Relaxed structures: TaNb6C3N4

In TaNb6C3N4, one N atom in 12 (site 4 of 4) was replaced by O, F or Cl. All runs used one cell of 42 atoms, in which the atoms and the lattice relaxed.

O substituting for N (site 4 of 4) in TaNb6C3N4 (Cm), 1 in 12, relaxed in r2SCAN:
42
Lattice="3.8585 -4.4949 -0.0314 3.8585 4.4949 -0.0314 -0.4362 0 13.4777" pbc="T T T"
Nb 1.636 -1.518 0.281
Nb 5.54 0 0.253
Nb 1.636 1.518 0.281
N 3.308 -2.988 0.578
O 3.306 0 0.577
N 3.308 2.988 0.578
Nb 3.811 -1.52 2.234
Nb -0.06 0 2.246
Nb 3.811 1.52 2.234
C 1.57 -1.494 2.537
C 5.413 0 2.501
C 1.57 1.494 2.537
Nb 5.912 -1.497 4.136
Nb 5.912 1.497 4.136
Nb 2.051 0 4.166
C 3.699 -1.502 4.518
C 7.556 0 4.49
C 3.699 1.502 4.518
Ta 4.175 -2.998 6.081
Ta 4.176 0 6.08
Ta 4.175 2.998 6.081
N 5.845 -1.498 6.411
N 1.986 0 6.441
N 5.845 1.498 6.411
Nb 2.493 -1.498 8.007
Nb 6.35 0 7.979
Nb 2.493 1.498 8.007
N 4.132 -2.996 8.309
N 4.133 0 8.308
N 4.132 2.996 8.309
Nb 4.653 -1.498 9.9
Nb 0.794 0 9.931
Nb 4.653 1.498 9.9
N 2.439 -1.495 10.205
N 6.295 0 10.176
N 2.439 1.495 10.205
Nb 2.945 -2.996 11.832
Nb 2.945 0 11.807
Nb 2.945 2.996 11.832
C 4.557 -1.492 12.152
C 0.715 0 12.181
C 4.557 1.492 12.152

O substituting for N (site 4 of 4) in TaNb6C3N4 (Cm), 1 in 12, relaxed in PBEsol:
42
Lattice="3.8361 -4.4626 -0.0275 3.8361 4.4626 -0.0275 -0.4209 0 13.3878" pbc="T T T"
Nb 1.626 -1.505 0.284
Nb 5.502 0 0.259
Nb 1.626 1.505 0.284
N 3.284 -2.968 0.58
O 3.284 0 0.576
N 3.284 2.968 0.58
Nb 3.785 -1.506 2.22
Nb -0.061 0 2.228
Nb 3.785 1.506 2.22
C 1.563 -1.484 2.524
C 5.386 0 2.492
C 1.563 1.484 2.524
Nb 5.885 -1.486 4.113
Nb 2.048 0 4.139
Nb 5.885 1.486 4.113
C 3.685 -1.491 4.482
C 7.519 0 4.457
C 3.685 1.491 4.482
Ta 4.167 -2.976 6.043
Ta 4.167 0 6.042
Ta 4.167 2.976 6.043
N 5.822 -1.487 6.373
N 1.986 0 6.399
N 5.822 1.487 6.373
Nb 6.323 0 7.932
Nb 2.488 -1.487 7.957
Nb 2.488 1.487 7.957
N 4.117 -2.974 8.261
N 4.118 0 8.261
N 4.117 2.974 8.261
Nb 4.633 -1.488 9.839
Nb 4.633 1.488 9.839
Nb 0.796 0 9.866
N 2.432 -1.484 10.144
N 6.265 0 10.119
N 2.432 1.484 10.144
Nb 2.932 0 11.735
Nb 2.933 -2.975 11.757
Nb 2.933 2.975 11.757
C 4.541 -1.481 12.074
C 0.719 0 12.099
C 4.541 1.481 12.074

F substituting for N (site 4 of 4) in TaNb6C3N4 (Cm), 1 in 12, relaxed in r2SCAN:
42
Lattice="3.8677 -4.5023 -0.0252 3.8677 4.5023 -0.0252 -0.4154 0 13.5006" pbc="T T T"
Nb 5.606 0 0.25
Nb 1.602 -1.563 0.276
Nb 1.602 1.563 0.276
N 3.31 -2.981 0.588
F 3.304 0 0.582
N 3.31 2.981 0.588
Nb 3.842 -1.562 2.299
Nb -0.053 0 2.258
Nb 3.842 1.562 2.299
C 1.594 -1.49 2.546
C 5.418 0 2.508
C 1.594 1.49 2.546
Nb 5.944 -1.491 4.161
Nb 2.074 0 4.177
Nb 5.944 1.491 4.161
C 3.725 -1.51 4.539
C 7.591 0 4.513
C 3.725 1.51 4.539
Ta 4.199 -3.005 6.103
Ta 4.201 0 6.101
Ta 4.199 3.005 6.103
N 5.873 -1.499 6.435
N 5.873 1.499 6.435
N 2.004 0 6.455
Nb 2.511 -1.5 8.02
Nb 6.377 0 8.001
Nb 2.511 1.5 8.02
N 4.154 -3 8.327
N 4.155 0 8.325
N 4.154 3 8.327
Nb 4.676 -1.502 9.915
Nb 0.802 0 9.941
Nb 4.676 1.502 9.915
N 2.456 -1.498 10.215
N 6.321 0 10.201
N 2.456 1.498 10.215
Nb 2.964 -2.999 11.848
Nb 2.964 0 11.774
Nb 2.964 2.999 11.848
C 4.572 -1.477 12.182
C 0.741 0 12.211
C 4.572 1.477 12.182

F substituting for N (site 4 of 4) in TaNb6C3N4 (Cm), 1 in 12, relaxed in PBEsol:
42
Lattice="3.8445 -4.47 -0.0218 3.8445 4.47 -0.0218 -0.4019 0 13.409" pbc="T T T"
Nb 1.592 -1.548 0.28
Nb 5.565 0 0.257
Nb 1.592 1.548 0.28
N 3.286 -2.961 0.59
F 3.282 0 0.578
N 3.286 2.961 0.59
Nb -0.054 0 2.239
Nb 3.814 -1.545 2.281
Nb 3.814 1.545 2.281
C 1.585 -1.482 2.532
C 5.392 0 2.499
C 1.585 1.482 2.532
Nb 5.913 -1.482 4.137
Nb 2.069 0 4.15
Nb 5.913 1.482 4.137
C 3.708 -1.499 4.502
C 7.551 0 4.477
C 3.708 1.499 4.502
Ta 4.189 -2.983 6.063
Ta 4.191 0 6.062
Ta 4.189 2.983 6.063
N 5.848 -1.488 6.395
N 2.002 0 6.412
N 5.848 1.488 6.395
Nb 2.505 -1.489 7.969
Nb 6.348 0 7.953
Nb 2.505 1.489 7.969
N 4.137 -2.979 8.278
N 4.138 0 8.277
N 4.137 2.979 8.278
Nb 4.654 -1.491 9.853
Nb 0.803 0 9.876
Nb 4.654 1.491 9.853
N 6.289 0 10.142
N 2.447 -1.487 10.153
N 2.447 1.487 10.153
Nb 2.949 0 11.703
Nb 2.95 -2.977 11.772
Nb 2.95 2.977 11.772
C 4.555 -1.466 12.1
C 0.741 0 12.127
C 4.555 1.466 12.1

Cl substituting for N (site 4 of 4) in TaNb6C3N4 (Cm), 1 in 12, relaxed in r2SCAN:
42
Lattice="3.8869 -4.5216 -0.0262 3.8869 4.5216 -0.0262 -0.4206 0 13.5598" pbc="T T T"
Nb 5.677 0 0.231
Nb 1.574 -1.604 0.276
Nb 1.574 1.604 0.276
N 3.318 -3.003 0.594
Cl 3.318 0 0.608
N 3.318 3.003 0.594
Nb -0.053 0 2.287
Nb 3.856 -1.589 2.358
Nb 3.856 1.589 2.358
C 1.597 -1.498 2.587
C 5.48 0 2.554
C 1.597 1.498 2.587
Nb 5.974 -1.491 4.203
Nb 2.079 0 4.211
Nb 5.974 1.491 4.203
C 3.738 -1.511 4.587
C -0.142 0 4.6
C 3.738 1.511 4.587
Ta 4.219 -3.019 6.135
Ta 4.221 0 6.133
Ta 4.219 3.019 6.135
N 5.903 -1.505 6.467
N 2.013 0 6.488
N 5.903 1.505 6.467
Nb 2.523 -1.507 8.047
Nb 6.409 0 8.027
Nb 2.523 1.507 8.047
N 4.173 -3.013 8.354
N 4.174 0 8.352
N 4.173 3.013 8.354
Nb 4.702 -1.511 9.935
Nb 4.702 1.511 9.935
Nb 0.799 0 9.968
N 2.463 -1.513 10.236
N 6.35 0 10.223
N 2.463 1.513 10.236
Nb 2.988 0 11.771
Nb 2.976 -3.011 11.871
Nb 2.976 3.011 11.871
C 4.605 -1.49 12.19
C 0.717 0 12.235
C 4.605 1.49 12.19

Cl substituting for N (site 4 of 4) in TaNb6C3N4 (Cm), 1 in 12, relaxed in PBEsol:
42
Lattice="3.8622 -4.4883 -0.0227 3.8622 4.4883 -0.0227 -0.4065 0 13.4649" pbc="T T T"
Nb 5.631 0 0.238
Nb 1.567 -1.587 0.28
Nb 1.567 1.587 0.28
N 3.293 -2.979 0.594
Cl 3.295 0 0.607
N 3.293 2.979 0.594
Nb 3.828 -1.572 2.334
Nb -0.05 0 2.264
Nb 3.828 1.572 2.334
C 5.446 0 2.537
C 1.591 -1.486 2.57
C 1.591 1.486 2.57
Nb 5.94 -1.482 4.176
Nb 2.075 0 4.183
Nb 5.94 1.482 4.176
C 3.72 -1.5 4.549
C 3.72 1.5 4.549
C -0.137 0 4.554
Ta 4.208 -2.997 6.092
Ta 4.209 0 6.094
Ta 4.208 2.997 6.092
N 5.875 -1.494 6.426
N 2.011 0 6.444
N 5.875 1.494 6.426
Nb 2.516 -1.496 7.995
Nb 6.378 0 7.978
Nb 2.516 1.496 7.995
N 4.155 -2.991 8.304
N 4.156 0 8.303
N 4.155 2.991 8.304
Nb 4.678 -1.499 9.873
Nb 0.8 0 9.902
Nb 4.678 1.499 9.873
N 2.453 -1.503 10.172
N 6.317 0 10.164
N 2.453 1.503 10.172
Nb 2.97 0 11.7
Nb 2.961 -2.987 11.795
Nb 2.961 2.987 11.795
C 4.584 -1.477 12.108
C 4.584 1.477 12.108
C 0.722 0 12.153
